Computed properties of PtGeTe (Pca21)

The starting structure is a calculated one from the Alexandria database (agm002152834).

Method
r2SCAN: meta-GGA DFT (our DFT code), gave the structure
HSE06: hybrid DFT (our DFT code), at the r2SCAN geometry
PBEsol: plane-wave DFT (our DFT code), relaxed for itself
PET-MAD-S 1.6: machine-learned potential, relaxed for itself

Computing times, on virtual CPUs of a shared AMD EPYC server
Method | k-points | One run
r2SCAN (our DFT code) | 4×4×4 | 99 s on 1 CPU
r2SCAN (VASP) | 4×4×4 | not given
PBEsol (our DFT code) | 4×4×4 | 59 s on 1 CPU
TM (VASP) | 4×4×4 | not given
r2SCAN+rVV10 (our DFT code) | 4×4×4 | 72 s on 4 CPUs
HISS (our DFT code) | 2×2×2 | 58 s on 1 CPU
HSE06 (our DFT code) | 2×2×2 | 49 s on 1 CPU
PET-MAD-S 1.6 | n/a | under 1 s on 1 CPU
One run is the wall time to compute the 12-atom cell from scratch, at fixed geometry with those k-points, plus any analysis of its bands, orbitals and charges, which differs between methods.

Spin-orbit coupling is left out of the properties listed below, though the crystal holds Pt and Te.

Structure
The crystal is orthorhombic (Pca21). Its primitive cell in extended XYZ format, in Å:
12
Lattice="6.2911 0 0 0 6.3424 0 0 0 6.2773" pbc="T T T"
Ge 0.788 0.744 2.314
Ge 5.503 5.599 5.453
Ge 2.357 0.744 5.453
Ge 3.934 5.599 2.314
Te 0.75 4.043 0.709
Te 5.541 2.299 3.847
Te 2.395 4.043 3.847
Te 3.896 2.299 0.709
Pt 0.095 1.458 6.277
Pt 6.196 4.884 3.138
Pt 3.05 1.458 3.138
Pt 3.241 4.884 6.277

Properties
Property | r2SCAN | HSE06 | PBEsol | PET-MAD-S 1.6
Band gap (eV) | 0.19 | 0.34 | 0.05 | n/a
Formation energy (eV/atom) | −0.494 | n/a | −0.498 | −0.504
Volume per atom (Å³) | 20.87 | n/a | 20.44 | 20.91
Bulk modulus (GPa) | n/a | n/a | 125 | 112
Shear modulus (GPa) | n/a | n/a | 69 | 64
Debye temperature from elasticity (K) | n/a | n/a | 307 | 296
Highest TO phonon at Γ (cm⁻¹) | n/a | n/a | 235 | 225

Stability
At 0 K, PBEsol finds no imaginary vibration at the zone centre.